Relaxed structures: InN

In InN, one In atom in 18 was replaced by Co, Mo or Bi. All runs used one cell of 36 atoms, in which the atoms and the lattice relaxed.

InN (P63mc), relaxed in SG4 (VASP):
{"group": "P6_3mc", "cell": {"a": 3.537, "c": 5.708}, "sites": [["In", "2b", "1/3", "2/3", 0.5021], ["N", "2b", "1/3", "2/3", 0.1229]]}

Co substituting for In in InN (P63mc), 1 in 18, spin-polarized, relaxed in r2SCAN (VASP):
{"group": "R3m", "cell": {"a": 10.589, "c": 17.097}, "sites": [["Co", "3a", 0, 0, 0.8885], ["In", "3a", 0, 0, 0.2217], ["In", "3a", 0, 0, 0.5549], ["In", "9b", 0.2192, 0.1096, 0.724], ["In", "9b", 0.2196, 0.1098, 0.0522], ["In", "9b", 0.2222, 0.4443, 0.0551], ["In", "18c", 0.0007, 0.331, 0.8882], ["N", "3a", 0, 0, 0.0035], ["N", "3a", 0, 0, 0.348], ["N", "3a", 0, 0, 0.6805], ["N", "9b", 0.2044, 0.1022, 0.8521], ["N", "9b", 0.2215, 0.1107, 0.1794], ["N", "9b", 0.2218, 0.4435, 0.1816], ["N", "18c", 0.0014, 0.3339, 0.3484]]}

Co substituting for In in InN (P63mc), 1 in 18, spin-polarized, relaxed in PBEsol (VASP):
{"group": "R3m", "cell": {"a": 10.549, "c": 17.058}, "sites": [["Co", "3a", 0, 0, 0.8885], ["In", "3a", 0, 0, 0.2218], ["In", "3a", 0, 0, 0.555], ["In", "9b", 0.2191, 0.1096, 0.7241], ["In", "9b", 0.2194, 0.1097, 0.0523], ["In", "9b", 0.2221, 0.4443, 0.0552], ["In", "18c", 0.0006, 0.3308, 0.8882], ["N", "3a", 0, 0, 0.0026], ["N", "3a", 0, 0, 0.3479], ["N", "3a", 0, 0, 0.6804], ["N", "9b", 0.203, 0.1015, 0.8523], ["N", "9b", 0.2215, 0.1108, 0.1793], ["N", "9b", 0.2218, 0.4435, 0.1816], ["N", "18c", 0.0015, 0.334, 0.3483]]}

Mo substituting for In in InN (P63mc), 1 in 18, spin-polarized, relaxed in r2SCAN (VASP):
{"group": "R3m", "cell": {"a": 10.643, "c": 17.197}, "sites": [["In", "3a", 0, 0, 0.2222], ["In", "3a", 0, 0, 0.5556], ["In", "9b", 0.2215, 0.1108, 0.7215], ["In", "9b", 0.2217, 0.1108, 0.3887], ["In", "9b", 0.222, 0.111, 0.0536], ["In", "18c", 0.0016, 0.3346, 0.8887], ["Mo", "3a", 0, 0, 0.8864], ["N", "3a", 0, 0, 0.0036], ["N", "3a", 0, 0, 0.348], ["N", "3a", 0, 0, 0.6818], ["N", "9b", 0.2068, 0.1034, 0.8512], ["N", "9b", 0.2213, 0.1107, 0.1798], ["N", "9b", 0.2221, 0.111, 0.515], ["N", "18c", 0.0001, 0.3338, 0.015]]}

Mo substituting for In in InN (P63mc), 1 in 18, spin-polarized, relaxed in PBEsol (VASP):
{"group": "R3m", "cell": {"a": 10.609, "c": 17.197}, "sites": [["In", "3a", 0, 0, 0.2225], ["In", "3a", 0, 0, 0.5556], ["In", "9b", 0.2213, 0.1106, 0.7211], ["In", "9b", 0.2214, 0.1107, 0.3889], ["In", "9b", 0.222, 0.4439, 0.7208], ["In", "18c", 0.0001, 0.3317, 0.2223], ["Mo", "3a", 0, 0, 0.8867], ["N", "3a", 0, 0, 0], ["N", "3a", 0, 0, 0.3478], ["N", "3a", 0, 0, 0.6815], ["N", "9b", 0.2007, 0.1003, 0.8517], ["N", "9b", 0.2216, 0.1108, 0.1797], ["N", "9b", 0.2218, 0.1109, 0.5149], ["N", "18c", 0.0002, 0.3333, 0.3484]]}

Bi substituting for In in InN (P63mc), 1 in 18, relaxed in r2SCAN (VASP):
{"group": "R3m", "cell": {"a": 10.697, "c": 17.319}, "sites": [["Bi", "3a", 0, 0, 0.8898], ["In", "3a", 0, 0, 0.221], ["In", "3a", 0, 0, 0.5538], ["In", "9b", 0.2208, 0.4416, 0.7246], ["In", "9b", 0.2214, 0.4427, 0.3855], ["In", "9b", 0.2222, 0.4444, 0.0545], ["In", "18c", 0.0021, 0.3341, 0.2217], ["N", "3a", 0, 0, 0.0257], ["N", "3a", 0, 0, 0.3475], ["N", "3a", 0, 0, 0.6803], ["N", "9b", 0.2167, 0.4334, 0.5106], ["N", "9b", 0.2214, 0.4429, 0.85], ["N", "9b", 0.2222, 0.1111, 0.514], ["N", "18c", 0.0015, 0.3347, 0.6807]]}

Bi substituting for In in InN (P63mc), 1 in 18, relaxed in PBEsol (VASP):
{"group": "R3m", "cell": {"a": 10.659, "c": 17.274}, "sites": [["Bi", "3a", 0, 0, 0.8897], ["In", "3a", 0, 0, 0.2211], ["In", "3a", 0, 0, 0.5539], ["In", "9b", 0.2208, 0.4415, 0.7245], ["In", "9b", 0.2214, 0.4428, 0.3856], ["In", "9b", 0.2222, 0.1111, 0.388], ["In", "18c", 0.0021, 0.3339, 0.2218], ["N", "3a", 0, 0, 0.0248], ["N", "3a", 0, 0, 0.3475], ["N", "3a", 0, 0, 0.6803], ["N", "9b", 0.2169, 0.4338, 0.5107], ["N", "9b", 0.2215, 0.4431, 0.8498], ["N", "9b", 0.2222, 0.1111, 0.514], ["N", "18c", 0.0014, 0.3347, 0.6807]]}

Bi substituting for In in InN (P63mc), 1 in 18, relaxed in SG4 (VASP):
{"group": "R3m", "cell": {"a": 10.654, "c": 17.245}, "sites": [["Bi", "3a", 0, 0, 0.8897], ["In", "3a", 0, 0, 0.2211], ["In", "3a", 0, 0, 0.5538], ["In", "9b", 0.2208, 0.4415, 0.7245], ["In", "9b", 0.2214, 0.4428, 0.3855], ["In", "9b", 0.2222, 0.1111, 0.388], ["In", "18c", 0.002, 0.3339, 0.2218], ["N", "3a", 0, 0, 0.0247], ["N", "3a", 0, 0, 0.3475], ["N", "3a", 0, 0, 0.6803], ["N", "9b", 0.2171, 0.4341, 0.5108], ["N", "9b", 0.2215, 0.4431, 0.8499], ["N", "9b", 0.2222, 0.1111, 0.514], ["N", "18c", 0.0014, 0.3347, 0.6807]]}
